Relaxed structures: Si3CGe2

One point defect at a time was put into Si3CGe2: Ge-on-Si antisite (next to 3 C and 1 Ge); Ge vacancy (site 1 of 2); Ge vacancy (site 2 of 2). The perfect cell has 24 atoms. Its lattice was held, and the atoms relaxed.

Si3CGe2 (P3m1), relaxed in LDA (VASP):
{"group": "P3m1", "cell": {"a": 3.611, "c": 9.03}, "sites": [["C", "1a", 0, 0, 0.7543], ["Ge", "1b", "1/3", "2/3", 0.4348], ["Ge", "1c", "2/3", "1/3", 0.0704], ["Si", "1a", 0, 0, 0.9638], ["Si", "1b", "1/3", "2/3", 0.6964], ["Si", "1c", "2/3", "1/3", 0.3304]]}

A neutral Ge-on-Si antisite (next to 3 C and 1 Ge) in Si3CGe2 (P3m1), 24-atom cell, relaxed in LDA (VASP):
{"group": "P3m1", "cell": {"a": 7.222, "c": 9.03}, "sites": [["C", "1b", "1/3", "2/3", 0.2456], ["C", "3d", 0.3608, 0.1804, 0.2444], ["Ge", "1a", 0, 0, 0.2995], ["Ge", "1a", 0, 0, 0.5685], ["Ge", "1c", "2/3", "1/3", 0.9224], ["Ge", "3d", 0.001, 0.5005, 0.565], ["Ge", "3d", 0.1664, 0.3328, 0.9321], ["Si", "1b", "1/3", "2/3", 0.038], ["Si", "1c", "2/3", "1/3", 0.6662], ["Si", "3d", 0.1669, 0.3338, 0.6715], ["Si", "3d", 0.3387, 0.1694, 0.0365], ["Si", "3d", 0.5064, 0.0129, 0.3037]]}

A neutral Ge vacancy (site 1 of 2) in Si3CGe2 (P3m1), 24-atom cell, relaxed in LDA (VASP):
{"group": "P3m1", "cell": {"a": 7.222, "c": 9.03}, "sites": [["C", "1c", "2/3", "1/3", 0.2443], ["C", "3d", 0.1609, 0.3217, 0.2378], ["Ge", "1b", "1/3", "2/3", 0.5576], ["Ge", "3d", 0.0123, 0.5062, 0.9308], ["Ge", "3d", 0.3094, 0.1547, 0.5696], ["Si", "1a", 0, 0, 0.7239], ["Si", "1b", "1/3", "2/3", 0.2905], ["Si", "1c", "2/3", "1/3", 0.0346], ["Si", "3d", 0.1293, 0.2586, 0.0282], ["Si", "3d", 0.3254, 0.1627, 0.305], ["Si", "3d", 0.5022, 0.0044, 0.6685]]}

A neutral Ge vacancy (site 2 of 2) in Si3CGe2 (P3m1), 24-atom cell, relaxed in LDA (VASP):
{"group": "P3m1", "cell": {"a": 7.222, "c": 9.03}, "sites": [["C", "1b", "1/3", "2/3", 0.2388], ["C", "3d", 0.345, 0.1725, 0.2507], ["Ge", "1c", "2/3", "1/3", 0.9271], ["Ge", "3d", 0.0153, 0.5077, 0.5728], ["Ge", "3d", 0.165, 0.3299, 0.9173], ["Si", "1a", 0, 0, 0.3385], ["Si", "1b", "1/3", "2/3", 0.0291], ["Si", "1c", "2/3", "1/3", 0.6658], ["Si", "3d", 0.1239, 0.2479, 0.6539], ["Si", "3d", 0.3275, 0.1638, 0.0431], ["Si", "3d", 0.5038, 0.0076, 0.3073]]}
